Relaxed structures: SnGeO4

Films of SnGeO4 with (001) faces were cut to different thicknesses. Each has the bulk's composition, and bare surfaces. Indices refer to the conventional cell of the ordered crystal (P21/c). On the tetragonal axes of the simpler crystal in which Ge and Sn aren't told apart, (001) is of the type {101}. The in-plane lattice was held at the bulk's, and all atoms relaxed.

The (001) surface of SnGeO4 (P21/c), 5.1 Å film, relaxed in PBE (Quantum ESPRESSO):
12
Lattice="5.537 0 0 0 4.6945 0 0 0 17.3238" pbc="T T F"
O 0.087 3.76 6.491
O 3.025 3.099 6.588
Sn 1.715 4.437 7.407
Ge 4.522 2.692 7.471
O 0.484 1.503 7.925
O 3.316 0.94 8.11
O 4.579 3.287 9.213
O 1.874 3.851 9.399
Ge 3.374 0.345 9.853
Sn 0.643 2.09 9.917
O 4.87 0.751 10.736
O 2.271 1.413 10.833
